Relaxed structures from a DFT study of Er on Ga's site in GaSb (F-43m)

They can include metastable forms and reference structures, such as a clean host or a free molecule. Learned potentials proposed many of the starting structures, and made any amorphous part.

A periodic cell (ErGa63Sb64, charge -1, atomic moments summing to 0.5 μB), relaxed in r2SCAN+rVV10:
128
Lattice="-12.2093 0 12.2093 0 12.2093 12.2093 -12.2093 12.2093 0" pbc="T T T"
Ga -6.096 3.05 3.049
Ga -9.16 6.112 3.049
Ga -12.219 9.165 3.073
Sb -4.573 4.578 4.579
Sb -7.631 7.636 4.577
Sb -10.663 10.701 4.559
Sb -13.718 13.746 4.554
Ga -0.019 6.047 6.049
Ga -9.157 3.052 6.112
Ga -6.112 6.101 6.098
Ga -15.264 9.155 6.11
Ga -9.171 9.165 6.097
Ga -3.057 9.157 6.113
Ga -12.215 12.204 6.084
Ga -6.16 12.189 6.052
Ga -15.256 15.247 6.096
Ga -9.162 15.252 6.089
Sb -7.628 4.58 7.635
Sb -10.684 7.628 7.628
Sb -4.582 7.628 7.627
Sb -13.733 10.685 7.627
Sb -7.635 10.677 7.632
Sb -16.791 13.732 7.628
Sb -10.687 13.729 7.621
Sb -13.741 16.782 7.632
Ga -12.216 3.076 9.17
Ga -15.264 6.107 9.158
Ga -9.168 6.1 9.166
Ga -3.058 6.112 9.156
Ga -18.311 9.153 9.157
Ga -12.215 9.153 9.153
Ga -6.105 9.152 9.153
Ga -21.352 12.191 9.167
Ga -15.267 12.204 9.154
Ga -9.163 12.211 9.155
Ga -18.324 15.248 9.165
Ga -12.208 15.255 9.153
Ga -6.117 15.277 9.171
Ga -9.137 18.295 9.17
Sb -10.662 4.562 10.705
Sb -13.734 7.628 10.685
Sb -7.634 7.631 10.681
Sb -16.791 10.684 10.685
Sb -10.685 10.68 10.68
Sb -4.597 10.687 10.694
Sb -19.859 13.748 10.701
Sb -13.737 13.732 10.681
Sb -7.633 13.732 10.683
Sb -16.787 16.782 10.679
Sb -10.687 16.784 10.684
Sb -13.721 19.839 10.689
Er -1.39 10.834 10.825
Ga -15.249 3.069 12.196
Ga -6.162 6.048 12.194
Ga -12.214 6.089 12.206
Ga -21.351 9.168 12.194
Ga -15.268 9.153 12.206
Ga -9.163 9.156 12.213
Ga -18.334 12.204 12.206
Ga -12.212 12.207 12.209
Ga -6.103 12.235 12.236
Ga -15.265 15.256 12.212
Ga -9.156 15.264 12.213
Ga -12.189 18.324 12.23
Ga -21.476 15.15 12.301
Ga -15.327 21.314 12.413
Sb -23.138 13.488 13.489
Sb -16.79 7.628 13.734
Sb -10.686 7.622 13.733
Sb -13.738 10.679 13.733
Sb -7.632 10.683 13.734
Sb -16.795 13.73 13.732
Sb -10.684 13.734 13.735
Sb -4.55 13.74 13.739
Sb -19.887 16.735 13.722
Sb -13.733 16.785 13.73
Sb -7.627 16.789 13.737
Sb -10.675 19.865 13.741
Sb -13.713 4.559 13.752
Sb -19.859 10.7 13.752
Sb -16.873 19.751 13.778
Sb -13.643 22.971 13.765
Ga -18.323 9.165 15.25
Ga -21.477 12.3 15.151
Ga -24.328 15.15 15.152
Ga -15.256 6.099 15.25
Ga -12.209 9.155 15.259
Ga -6.122 9.164 15.28
Ga -15.265 12.211 15.258
Ga -9.156 12.213 15.266
Ga -18.331 15.253 15.261
Ga -12.207 15.265 15.265
Ga -21.375 18.292 15.256
Ga -15.25 18.297 15.281
Ga -15.257 24.396 15.274
Sb -19.887 13.716 16.74
Sb -22.907 16.734 16.74
Sb -13.739 7.632 16.785
Sb -16.786 10.678 16.784
Sb -10.685 10.682 16.787
Sb -13.733 13.731 16.787
Sb -7.627 13.738 16.789
Sb -16.794 16.776 16.784
Sb -10.679 16.79 16.79
Sb -19.847 19.824 16.78
Sb -13.734 19.838 16.794
Sb -16.791 22.888 16.795
Ga -9.14 9.163 18.301
Ga -12.183 12.235 18.321
Ga -15.249 15.275 18.306
Ga -18.315 18.31 18.315
Ga -12.213 18.314 18.315
Ga -18.317 24.413 18.314
Sb -13.714 10.687 19.834
Sb -16.873 13.773 19.757
Sb -19.845 16.776 19.832
Sb -13.733 16.793 19.842
Sb -22.848 19.746 19.753
Sb -16.789 19.836 19.838
Sb -19.834 22.889 19.839
Sb -10.674 13.744 19.867
Ga -15.323 12.411 21.315
Ga -24.208 21.307 21.308
Sb -16.787 16.792 22.894
Sb -19.834 19.838 22.893
Sb -13.638 13.77 22.977
Sb -22.869 22.976 22.978
Ga -18.315 18.314 24.415

A periodic cell (ErGa26Sb27), relaxed in r2SCAN+rVV10:
54
Lattice="9.157 0 -9.157 0 9.157 -9.157 9.157 9.157 0" pbc="T T T"
Ga 15.353 15.379 -18.219
Ga 12.186 12.238 -18.043
Sb 16.975 17.038 -16.966
Sb 10.446 10.495 -16.783
Sb 13.789 13.798 -16.749
Ga 18.206 15.367 -15.35
Ga 15.33 18.265 -15.346
Ga 12.137 9.157 -15.248
Ga 9.096 12.149 -15.232
Ga 15.205 12.154 -15.232
Sb 16.716 13.796 -13.811
Sb 13.807 16.714 -13.833
Sb 10.626 7.604 -13.722
Sb 13.682 10.64 -13.715
Sb 7.547 10.669 -13.691
Sb 10.639 13.668 -13.742
Ga 12.293 18.112 -12.306
Ga 12.18 6.12 -12.179
Ga 9.118 9.144 -12.2
Ga 15.232 9.169 -12.168
Ga 12.171 12.173 -12.193
Ga 18.047 12.263 -12.22
Ga 9.154 15.214 -12.22
Ga 15.229 15.227 -12.17
Sb 10.641 4.566 -10.656
Sb 7.598 7.613 -10.664
Sb 10.642 10.66 -10.66
Sb 13.708 13.683 -10.667
Sb 10.65 16.725 -10.67
Sb 13.72 7.617 -10.64
Sb 4.545 10.666 -10.646
Sb 7.605 13.76 -10.636
Sb 16.754 10.549 -10.508
Ga 12.191 15.216 -9.165
Ga 9.09 6.067 -9.107
Ga 6.062 9.102 -9.108
Ga 12.186 9.146 -9.133
Ga 9.128 12.197 -9.14
Ga 15.205 12.169 -9.127
Sb 7.569 4.537 -7.59
Sb 4.511 7.599 -7.601
Sb 10.648 7.611 -7.617
Sb 7.595 10.667 -7.615
Sb 13.683 10.67 -7.574
Sb 10.617 13.757 -7.612
Ga 6.063 6.093 -6.077
Ga 12.149 6.059 -6.09
Ga 9.092 9.102 -6.083
Ga 12.154 12.235 -6.087
Sb 10.628 10.665 -4.569
Sb 4.529 4.575 -4.542
Sb 7.583 7.603 -4.532
Ga 6.072 3.08 -3.002
Er 1.384 1.344 -1.416

A periodic cell (ErGa26Sb27), relaxed in HSE06:
54
Lattice="9.157 0 -9.157 0 9.157 -9.157 9.157 9.157 0" pbc="T T T"
Ga 12.068 12.071 -18.273
Ga 15.186 15.199 -18.084
Sb 10.367 10.419 -17.104
Sb 13.62 13.618 -16.765
Sb 16.821 16.834 -16.671
Ga 12.057 9.253 -15.414
Ga 9.2 12.074 -15.402
Ga 12.214 15.263 -15.256
Ga 9.166 6.098 -15.199
Ga 6.097 9.173 -15.195
Ga 15.275 12.221 -15.242
Sb 13.636 10.7 -13.834
Sb 10.705 13.62 -13.849
Sb 10.708 7.68 -13.734
Sb 7.656 10.722 -13.714
Sb 16.793 13.734 -13.701
Sb 13.747 16.773 -13.721
Ga 9.393 15.204 -12.279
Ga 9.189 3.104 -12.175
Ga 6.131 6.119 -12.18
Ga 12.245 6.166 -12.193
Ga 3.119 9.176 -12.213
Ga 9.17 9.173 -12.196
Ga 15.251 9.456 -12.221
Ga 12.229 12.222 -12.196
Sb 10.736 4.627 -10.654
Sb 7.653 7.654 -10.662
Sb 4.603 10.724 -10.657
Sb 10.702 10.7 -10.665
Sb 13.765 13.735 -10.675
Sb 13.8 7.683 -10.643
Sb 7.668 13.783 -10.646
Sb 10.798 16.842 -10.64
Sb 16.941 10.773 -10.524
Ga 6.133 3.105 -9.121
Ga 3.113 6.1 -9.142
Ga 9.176 6.123 -9.138
Ga 6.12 9.173 -9.143
Ga 12.243 9.203 -9.111
Ga 9.203 12.229 -9.111
Sb 7.66 4.626 -7.578
Sb 4.582 7.683 -7.604
Sb 10.701 7.659 -7.613
Sb 7.65 10.7 -7.611
Sb 13.773 10.721 -7.592
Sb 10.712 13.774 -7.599
Ga 3.08 3.086 -6.074
Ga 6.123 6.167 -6.068
Ga 9.205 9.203 -6.07
Sb 4.604 4.632 -4.553
Sb 7.673 7.682 -4.513
Sb 10.72 10.722 -4.536
Ga 6.123 3.096 -3.037
Er 7.888 7.833 -1.265

A periodic cell (ErGa26Sb27, charge -1, net moment 1 μB), relaxed in HSE06:
54
Lattice="9.157 0 -9.157 0 9.157 -9.157 9.157 9.157 0" pbc="T T T"
Ga 12.068 12.08 -18.278
Ga 15.148 15.226 -18.086
Sb 10.364 10.429 -17.105
Sb 13.636 13.602 -16.757
Sb 16.839 16.857 -16.732
Ga 12.08 9.292 -15.391
Ga 9.188 12.082 -15.402
Ga 9.15 6.13 -15.216
Ga 6.104 9.152 -15.222
Ga 15.286 12.208 -15.222
Ga 12.226 15.242 -15.246
Sb 13.701 10.675 -13.771
Sb 10.718 13.597 -13.838
Sb 10.71 7.688 -13.738
Sb 7.64 10.721 -13.72
Sb 16.806 13.742 -13.701
Sb 13.745 16.782 -13.72
Ga 9.4 15.216 -12.313
Ga 9.179 3.092 -12.159
Ga 6.127 6.118 -12.182
Ga 12.238 6.181 -12.183
Ga 3.091 9.153 -12.197
Ga 9.169 9.18 -12.2
Ga 12.251 12.205 -12.186
Ga 15.329 9.458 -12.131
Sb 10.731 4.628 -10.665
Sb 7.652 7.657 -10.66
Sb 4.597 10.723 -10.667
Sb 10.701 10.7 -10.654
Sb 13.765 13.742 -10.661
Sb 13.739 7.693 -10.606
Sb 7.678 13.809 -10.641
Sb 10.733 16.857 -10.624
Sb 17.089 10.788 -10.381
Ga 3.095 6.13 -9.158
Ga 6.148 3.087 -9.134
Ga 9.175 6.117 -9.134
Ga 6.116 9.18 -9.139
Ga 12.229 9.2 -9.081
Ga 9.202 12.243 -9.112
Sb 7.642 4.628 -7.581
Sb 10.709 7.643 -7.6
Sb 4.577 7.689 -7.598
Sb 7.663 10.7 -7.608
Sb 13.769 10.734 -7.586
Sb 10.711 13.793 -7.598
Ga 3.083 3.106 -6.066
Ga 6.132 6.184 -6.067
Ga 9.231 9.198 -6.076
Sb 7.719 7.683 -4.557
Sb 4.611 4.654 -4.543
Sb 10.725 10.733 -4.534
Ga 6.134 3.113 -3.022
Er 7.792 7.82 -1.361

A periodic cell (ErGa26Sb27, charge +2), relaxed in HSE06:
54
Lattice="9.157 0 -9.157 0 9.157 -9.157 9.157 9.157 0" pbc="T T T"
Sb 10.501 10.384 -16.972
Sb 13.644 13.625 -16.799
Sb 16.246 16.711 -16.249
Ga 9.176 12.063 -15.379
Ga 12.18 9.214 -15.295
Ga 15.242 12.22 -15.242
Ga 9.068 6.172 -15.092
Sb 10.671 13.625 -13.829
Sb 10.699 7.688 -13.692
Sb 13.731 10.662 -13.739
Sb 13.734 16.666 -13.734
Sb 7.668 10.808 -13.598
Sb 16.798 13.624 -13.643
Ga 12.173 6.109 -12.172
Ga 9.165 9.173 -12.154
Ga 15.284 9.214 -12.182
Ga 12.227 12.22 -12.229
Ga 6.169 6.065 -12.141
Sb 11.225 16.708 -11.222
Sb 10.675 4.52 -10.674
Sb 7.664 7.627 -10.65
Sb 13.69 7.688 -10.694
Sb 10.672 10.76 -10.673
Sb 13.826 13.622 -10.673
Sb 4.723 10.813 -10.637
Sb 7.728 13.994 -10.585
Sb 16.959 10.387 -10.509
Ga 9.159 6.04 -9.155
Ga 3.221 6.169 -9.238
Ga 12.155 9.177 -9.162
Ga 15.382 12.071 -9.174
Ga 9.161 12.29 -9.152
Er 9.148 17.135 -9.166
Ga 15.098 6.164 -9.076
Ga 6.166 9.172 -9.144
Ga 2.935 12.067 -9.139
Sb 10.65 7.63 -7.663
Sb 13.594 10.821 -7.671
Sb 10.583 14.006 -7.728
Sb 7.642 4.519 -7.637
Sb 4.628 7.686 -7.612
Sb 7.645 10.759 -7.635
Ga 2.982 3.306 -6.171
Ga 12.145 6.065 -6.171
Ga 9.156 9.175 -6.151
Ga 6.148 6.108 -6.135
Ga 5.881 0.413 -5.889
Sb 10.648 10.816 -4.711
Sb 4.58 4.676 -4.577
Sb 7.621 7.688 -4.616
Ga 3.275 0.414 -3.263
Ga 9.244 6.163 -3.215
Ga 6.174 3.296 -2.985
Ga 9.137 12.07 -2.932

A periodic cell (ErGa26Sb27, charge -2), relaxed in HSE06:
54
Lattice="9.157 0 -9.157 0 9.157 -9.157 9.157 9.157 0" pbc="T T T"
Ga 15.157 15.107 -18.065
Sb 10.353 10.402 -17.103
Sb 16.804 16.793 -16.763
Sb 13.554 13.588 -16.741
Ga 12.065 9.222 -15.428
Ga 9.249 12.097 -15.358
Ga 6.14 9.161 -15.241
Ga 15.243 12.197 -15.24
Ga 18.289 15.247 -15.232
Sb 13.62 10.673 -13.814
Sb 10.694 13.714 -13.804
Sb 13.768 16.773 -13.764
Sb 10.69 7.659 -13.742
Sb 7.645 10.754 -13.718
Sb 16.798 13.697 -13.703
Ga 15.29 9.404 -12.281
Ga 9.17 3.039 -12.153
Ga 6.122 6.099 -12.201
Ga 12.262 6.176 -12.185
Ga 9.159 9.184 -12.209
Ga 6.113 12.242 -12.164
Ga 12.212 12.243 -12.229
Ga 12.257 18.284 -12.23
Ga 9.59 15.331 -12.091
Sb 10.731 4.609 -10.671
Sb 7.645 7.642 -10.672
Sb 4.588 10.69 -10.7
Sb 10.691 10.722 -10.672
Sb 13.734 13.749 -10.677
Sb 13.851 7.662 -10.632
Sb 7.553 13.751 -10.566
Sb 16.921 10.684 -10.506
Sb 10.898 17.353 -10.236
Ga 6.146 3.107 -9.155
Ga 3.046 6.172 -9.202
Ga 9.175 6.107 -9.139
Ga 6.087 9.153 -9.147
Ga 12.264 9.203 -9.148
Ga 2.904 12.023 -9.143
Ga 9.15 12.234 -9.118
Sb 7.665 4.61 -7.569
Sb 4.587 7.631 -7.596
Sb 10.706 7.674 -7.636
Sb 7.631 10.683 -7.617
Sb 13.781 10.73 -7.606
Sb 10.702 13.779 -7.635
Ga 3.081 3.115 -6.097
Ga 12.193 6.107 -6.101
Ga 6.154 6.176 -6.06
Ga 9.2 9.214 -6.081
Sb 4.621 4.632 -4.553
Sb 10.745 10.729 -4.56
Sb 7.684 7.716 -4.548
Er 7.972 7.68 -1.398

A periodic cell (ErGa26Sb27, charge -4), relaxed in HSE06:
54
Lattice="9.157 0 -9.157 0 9.157 -9.157 9.157 9.157 0" pbc="T T T"
Sb 10.619 10.804 -16.873
Sb 16.789 16.767 -16.793
Sb 13.806 13.657 -16.658
Ga 12.187 9.382 -15.311
Ga 9.205 12.273 -15.238
Ga 12.249 15.237 -15.246
Ga 18.18 15.187 -15.234
Ga 15.283 18.242 -15.228
Ga 15.313 12.173 -15.044
Sb 10.643 7.688 -13.876
Sb 7.619 10.729 -13.736
Sb 10.78 13.698 -13.679
Sb 13.814 16.713 -13.678
Sb 13.907 10.411 -13.626
Sb 17.067 13.527 -13.521
Ga 12.136 6.155 -12.29
Ga 12.363 12.077 -12.278
Ga 15.354 15.079 -12.251
Ga 9.277 15.318 -12.25
Ga 9.152 9.139 -12.238
Ga 12.239 18.26 -12.247
Sb 16.093 11.286 -11.401
Sb 10.619 4.579 -10.809
Sb 7.577 7.635 -10.715
Sb 13.668 7.588 -10.693
Sb 10.668 10.714 -10.719
Sb 4.514 10.765 -10.692
Sb 7.618 13.873 -10.696
Sb 10.541 17.019 -10.664
Sb 13.686 13.747 -10.648
Er 17.653 9.755 -9.466
Ga 12.088 15.374 -9.314
Ga 9.132 6.08 -9.219
Ga 12.171 9.142 -9.191
Ga 6.067 9.208 -9.18
Ga 9.129 12.262 -9.196
Ga 12.187 3.235 -9.117
Ga 15.155 6.109 -9.061
Ga 15.217 12.189 -9.119
Sb 10.683 7.579 -7.662
Sb 4.475 7.699 -7.691
Sb 10.66 13.826 -7.686
Sb 7.6 4.601 -7.625
Sb 13.714 10.632 -7.605
Sb 7.613 10.736 -7.64
Ga 6.061 6.198 -6.161
Ga 9.182 9.162 -6.173
Ga 12.204 12.261 -6.184
Sb 10.766 10.663 -4.674
Sb 4.567 4.63 -4.623
Sb 7.678 7.634 -4.641
Ga 6.101 3.118 -3.036
Ga 0.63 2.091 -2.283
Ga 6.94 8.446 -2.212

A periodic cell (ErGa26Sb27, charge -3, net moment 1 μB), relaxed in HSE06:
54
Lattice="9.157 0 -9.157 0 9.157 -9.157 9.157 9.157 0" pbc="T T T"
Ga 15.11 15.114 -18.062
Sb 10.343 10.408 -17.088
Sb 16.79 16.797 -16.795
Sb 13.566 13.55 -16.718
Ga 12.09 9.259 -15.402
Ga 9.234 12.117 -15.357
Ga 6.129 9.16 -15.261
Ga 12.199 15.238 -15.253
Ga 18.281 15.268 -15.245
Sb 10.701 13.704 -13.784
Sb 13.767 16.771 -13.769
Sb 10.694 7.664 -13.742
Sb 13.696 10.638 -13.747
Sb 7.63 10.756 -13.721
Sb 16.81 13.698 -13.707
Ga 9.171 3.022 -12.157
Ga 6.12 6.092 -12.206
Ga 12.252 6.175 -12.173
Ga 9.157 9.188 -12.213
Ga 15.381 9.376 -12.201
Ga 12.237 12.226 -12.225
Ga 12.244 18.279 -12.234
Ga 9.578 15.335 -12.086
Sb 10.725 4.598 -10.684
Sb 7.647 7.638 -10.673
Sb 4.582 10.685 -10.708
Sb 10.69 10.724 -10.667
Sb 13.728 13.762 -10.668
Sb 13.803 7.649 -10.595
Sb 7.524 13.776 -10.568
Sb 17.06 10.712 -10.389
Sb 10.831 17.373 -10.267
Ga 6.148 3.085 -9.184
Ga 3.021 6.214 -9.23
Ga 9.171 6.087 -9.141
Ga 6.087 9.156 -9.147
Ga 12.248 9.183 -9.14
Ga 2.897 12.021 -9.144
Ga 9.137 12.254 -9.136
Sb 10.695 13.799 -7.652
Sb 7.639 4.605 -7.58
Sb 4.58 7.643 -7.596
Sb 10.719 7.645 -7.641
Sb 7.648 10.68 -7.625
Sb 13.764 10.738 -7.619
Ga 3.074 3.128 -6.109
Ga 6.16 6.194 -6.065
Ga 9.226 9.192 -6.113
Ga 6.103 12.165 -6.062
Sb 4.614 4.649 -4.559
Sb 7.749 7.705 -4.598
Sb 10.744 10.728 -4.578
Ga 6.1 3.097 -3.006
Er 7.898 7.706 -1.454

A periodic cell (ErGa26Sb27), relaxed in DD-RSH-CAM:
54
Lattice="9.157 0 -9.157 0 9.157 -9.157 9.157 9.157 0" pbc="T T T"
Ga 12.046 12.05 -18.262
Ga 15.187 15.201 -18.068
Sb 10.317 10.369 -17.154
Sb 13.608 13.605 -16.768
Sb 16.843 16.857 -16.678
Ga 12.034 9.267 -15.437
Ga 9.21 12.052 -15.424
Ga 12.214 15.262 -15.256
Ga 9.167 6.102 -15.199
Ga 6.102 9.175 -15.195
Ga 15.273 12.221 -15.241
Sb 10.702 13.608 -13.86
Sb 13.626 10.694 -13.845
Sb 10.714 7.686 -13.739
Sb 7.661 10.728 -13.716
Sb 16.795 13.732 -13.7
Sb 13.746 16.775 -13.722
Ga 9.41 15.207 -12.277
Ga 9.189 3.101 -12.168
Ga 6.131 6.119 -12.18
Ga 12.248 6.171 -12.191
Ga 3.118 9.178 -12.208
Ga 9.171 9.173 -12.198
Ga 15.257 9.479 -12.216
Ga 12.23 12.222 -12.198
Sb 10.742 4.624 -10.651
Sb 7.654 7.655 -10.661
Sb 4.601 10.73 -10.652
Sb 10.702 10.7 -10.665
Sb 13.766 13.734 -10.672
Sb 13.814 7.685 -10.646
Sb 7.669 13.796 -10.646
Sb 10.791 16.865 -10.617
Sb 16.969 10.762 -10.495
Ga 6.14 3.102 -9.121
Ga 3.112 6.104 -9.141
Ga 9.176 6.12 -9.138
Ga 6.118 9.173 -9.142
Ga 12.246 9.2 -9.114
Ga 9.2 12.232 -9.114
Sb 7.663 4.624 -7.572
Sb 4.577 7.688 -7.598
Sb 10.7 7.659 -7.614
Sb 7.65 10.7 -7.611
Sb 13.775 10.721 -7.593
Sb 10.711 13.777 -7.6
Ga 3.079 3.086 -6.075
Ga 6.125 6.172 -6.065
Ga 9.202 9.2 -6.066
Sb 4.604 4.633 -4.554
Sb 7.671 7.684 -4.498
Sb 10.719 10.722 -4.534
Ga 6.125 3.1 -3.034
Er 7.888 7.833 -1.265

A periodic cell (ErGa26Sb27, charge -1, net moment 1 μB), relaxed in DD-RSH-CAM:
54
Lattice="9.157 0 -9.157 0 9.157 -9.157 9.157 9.157 0" pbc="T T T"
Ga 12.048 12.06 -18.269
Ga 15.151 15.229 -18.07
Sb 10.329 10.383 -17.139
Sb 13.626 13.59 -16.761
Sb 16.864 16.879 -16.741
Ga 12.063 9.303 -15.408
Ga 9.197 12.062 -15.423
Ga 9.149 6.133 -15.217
Ga 6.109 9.152 -15.225
Ga 15.285 12.208 -15.222
Ga 12.227 15.24 -15.246
Sb 13.69 10.671 -13.783
Sb 10.714 13.585 -13.848
Sb 10.714 7.693 -13.744
Sb 7.643 10.726 -13.723
Sb 16.809 13.74 -13.699
Sb 13.744 16.786 -13.72
Ga 9.417 15.219 -12.31
Ga 9.177 3.087 -12.152
Ga 6.127 6.118 -12.182
Ga 12.242 6.188 -12.184
Ga 3.088 9.153 -12.191
Ga 9.169 9.181 -12.203
Ga 12.251 12.205 -12.186
Ga 6.138 12.273 -12.176
Ga 15.329 9.479 -12.132
Sb 10.738 4.627 -10.665
Sb 7.653 7.658 -10.659
Sb 4.595 10.729 -10.664
Sb 10.701 10.699 -10.654
Sb 13.767 13.74 -10.658
Sb 13.755 7.698 -10.611
Sb 7.68 13.821 -10.639
Sb 10.724 16.879 -10.599
Sb 17.102 10.77 -10.368
Ga 3.094 6.133 -9.158
Ga 6.155 3.082 -9.136
Ga 9.176 6.113 -9.134
Ga 6.113 9.181 -9.139
Ga 12.233 9.199 -9.084
Ga 9.201 12.246 -9.114
Sb 7.642 4.626 -7.574
Sb 10.709 7.643 -7.6
Sb 4.571 7.694 -7.595
Sb 7.663 10.699 -7.609
Sb 13.771 10.736 -7.586
Sb 10.711 13.796 -7.599
Ga 3.083 3.107 -6.066
Ga 6.132 6.191 -6.063
Ga 9.228 9.197 -6.072
Sb 4.612 4.655 -4.542
Sb 7.715 7.688 -4.541
Sb 10.724 10.734 -4.531
Er 7.795 7.815 -1.358

A periodic cell (ErGa26Sb27, charge +2), relaxed in DD-RSH-CAM:
54
Lattice="9.157 0 -9.157 0 9.157 -9.157 9.157 9.157 0" pbc="T T T"
Sb 10.469 10.352 -17.005
Sb 13.637 13.62 -16.804
Sb 16.237 16.723 -16.239
Ga 9.182 12.049 -15.39
Ga 12.169 9.227 -15.306
Ga 15.241 12.224 -15.241
Ga 9.063 6.178 -15.091
Sb 10.665 13.62 -13.835
Sb 10.704 7.691 -13.696
Sb 13.731 10.66 -13.739
Sb 13.733 16.674 -13.735
Sb 7.672 10.814 -13.593
Sb 16.803 13.619 -13.637
Ga 12.173 6.107 -12.172
Ga 9.167 9.171 -12.155
Ga 15.294 9.227 -12.171
Ga 12.227 12.224 -12.23
Ga 6.167 6.067 -12.143
Ga 18.29 12.057 -12.078
Sb 11.235 16.72 -11.232
Sb 10.676 4.514 -10.675
Sb 13.694 7.689 -10.699
Sb 10.673 10.762 -10.674
Sb 13.832 13.617 -10.668
Sb 7.665 7.626 -10.65
Sb 4.729 10.82 -10.632
Sb 7.736 14.013 -10.578
Sb 16.991 10.356 -10.477
Ga 9.159 6.037 -9.155
Ga 3.223 6.175 -9.242
Ga 12.156 9.175 -9.164
Ga 15.393 12.058 -9.178
Ga 9.161 12.293 -9.152
Er 9.147 17.077 -9.166
Ga 15.098 6.17 -9.071
Ga 6.166 9.171 -9.142
Ga 2.923 12.053 -9.134
Sb 10.649 7.629 -7.663
Sb 13.588 10.828 -7.675
Sb 10.575 14.026 -7.736
Sb 7.642 4.514 -7.636
Sb 4.625 7.689 -7.606
Sb 7.645 10.761 -7.634
Ga 2.973 3.318 -6.18
Ga 12.146 6.066 -6.17
Ga 6.148 6.106 -6.134
Ga 9.153 9.174 -6.15
Ga 5.87 0.428 -5.877
Sb 10.645 10.823 -4.717
Sb 4.58 4.67 -4.577
Sb 7.616 7.69 -4.611
Ga 3.287 0.429 -3.274
Ga 9.249 6.169 -3.215
Ga 6.183 3.307 -2.977

A periodic cell (ErGa26Sb27, charge -2), relaxed in DD-RSH-CAM:
54
Lattice="9.157 0 -9.157 0 9.157 -9.157 9.157 9.157 0" pbc="T T T"
Ga 15.16 15.106 -18.054
Sb 10.321 10.377 -17.132
Sb 16.818 16.808 -16.759
Sb 13.544 13.576 -16.745
Ga 12.049 9.225 -15.443
Ga 9.249 12.084 -15.37
Ga 6.142 9.165 -15.237
Ga 15.241 12.197 -15.239
Ga 18.29 15.246 -15.227
Sb 13.613 10.666 -13.822
Sb 10.681 13.709 -13.81
Sb 13.769 16.768 -13.767
Sb 10.693 7.661 -13.741
Sb 7.646 10.759 -13.714
Sb 16.798 13.691 -13.699
Ga 15.301 9.421 -12.279
Ga 6.124 6.098 -12.201
Ga 12.272 6.185 -12.182
Ga 9.159 9.184 -12.208
Ga 6.114 12.248 -12.162
Ga 12.21 12.243 -12.234
Ga 12.256 18.281 -12.234
Ga 9.174 3.037 -12.145
Ga 9.599 15.333 -12.085
Sb 10.738 4.616 -10.673
Sb 7.646 7.641 -10.67
Sb 4.588 10.689 -10.699
Sb 10.693 10.724 -10.672
Sb 13.73 13.75 -10.679
Sb 13.864 7.67 -10.629
Sb 7.566 13.758 -10.572
Sb 16.939 10.684 -10.476
Sb 10.879 17.352 -10.242
Ga 6.145 3.113 -9.152
Ga 3.042 6.174 -9.204
Ga 12.266 9.204 -9.15
Ga 9.176 6.105 -9.139
Ga 6.086 9.151 -9.146
Ga 2.889 12.01 -9.147
Ga 9.151 12.231 -9.118
Sb 7.667 4.612 -7.563
Sb 4.585 7.629 -7.592
Sb 10.707 7.675 -7.64
Sb 7.63 10.681 -7.616
Sb 13.783 10.73 -7.606
Sb 10.701 13.78 -7.638
Ga 3.084 3.118 -6.1
Ga 12.189 6.106 -6.104
Ga 6.16 6.179 -6.052
Ga 9.204 9.213 -6.081
Sb 4.622 4.633 -4.553
Sb 10.747 10.732 -4.562
Sb 7.698 7.711 -4.539
Er 7.947 7.684 -1.394

A periodic cell (ErGa26Sb27, charge -4), relaxed in DD-RSH-CAM:
54
Lattice="9.157 0 -9.157 0 9.157 -9.157 9.157 9.157 0" pbc="T T T"
Sb 10.624 10.806 -16.881
Sb 16.803 16.753 -16.793
Sb 13.815 13.647 -16.642
Ga 12.195 9.387 -15.314
Ga 9.211 12.274 -15.234
Ga 12.252 15.239 -15.244
Ga 18.187 15.168 -15.229
Ga 15.293 18.233 -15.224
Ga 15.328 12.162 -15.024
Sb 10.64 7.694 -13.889
Sb 7.621 10.731 -13.735
Sb 10.794 13.693 -13.668
Sb 13.821 16.705 -13.668
Sb 13.933 10.373 -13.61
Sb 17.102 13.5 -13.495
Ga 12.132 6.16 -12.303
Ga 12.38 12.057 -12.279
Ga 9.151 9.136 -12.238
Ga 15.367 15.061 -12.25
Ga 9.288 15.326 -12.249
Ga 12.234 18.257 -12.241
Sb 16.08 11.288 -11.419
Sb 10.605 4.581 -10.829
Sb 7.568 7.639 -10.715
Sb 13.661 7.596 -10.702
Sb 10.661 10.72 -10.721
Sb 4.508 10.774 -10.694
Sb 7.614 13.891 -10.7
Sb 13.682 13.745 -10.648
Sb 10.504 17.058 -10.646
Er 17.614 9.786 -9.427
Ga 12.071 15.387 -9.336
Ga 9.126 6.081 -9.226
Ga 12.163 9.147 -9.194
Ga 6.057 9.213 -9.181
Ga 9.123 12.274 -9.202
Ga 12.186 3.252 -9.123
Ga 15.144 6.112 -9.059
Ga 15.214 12.186 -9.116
Sb 10.683 7.573 -7.665
Sb 4.465 7.694 -7.7
Sb 10.67 13.828 -7.696
Sb 7.603 4.598 -7.624
Sb 13.717 10.619 -7.6
Sb 7.611 10.742 -7.648
Ga 6.057 6.2 -6.167
Ga 9.181 9.167 -6.183
Ga 12.21 12.264 -6.189
Sb 10.765 10.667 -4.677
Sb 4.571 4.63 -4.624
Sb 7.679 7.636 -4.648
Ga 6.104 3.121 -3.033
Ga 0.62 2.084 -2.282
Ga 6.949 8.438 -2.209
